Relaxed structures: TlF

In TlF, every F atom was replaced by H, Cl or Br. Each began in the structure of TlF, and the atoms and the lattice relaxed within its symmetry.

TlF (Fm-3m), unstable to distortion according to a learned potential, relaxed in PBEsol (VASP):
{"group": "Fm-3m", "cell": {"a": 5.518}, "sites": [["F", "4b", 0, 0, 0.5], ["Tl", "4a", 0, 0, 0]]}

TlF (Fm-3m), unstable to distortion according to a learned potential, relaxed in PBE (CP2K):
{"group": "Fm-3m", "cell": {"a": 5.705}, "sites": [["F", "4b", 0, 0, 0.5], ["Tl", "4a", 0, 0, 0]]}

TlH (Fm-3m), unstable to distortion according to a learned potential, relaxed in PBEsol (VASP):
{"group": "Fm-3m", "cell": {"a": 5.131}, "sites": [["H", "4b", 0, 0, 0.5], ["Tl", "4a", 0, 0, 0]]}

TlH (Fm-3m), unstable to distortion according to a learned potential, relaxed in PBE (CP2K):
{"group": "Fm-3m", "cell": {"a": 5.343}, "sites": [["H", "4b", 0, 0, 0.5], ["Tl", "4a", 0, 0, 0]]}
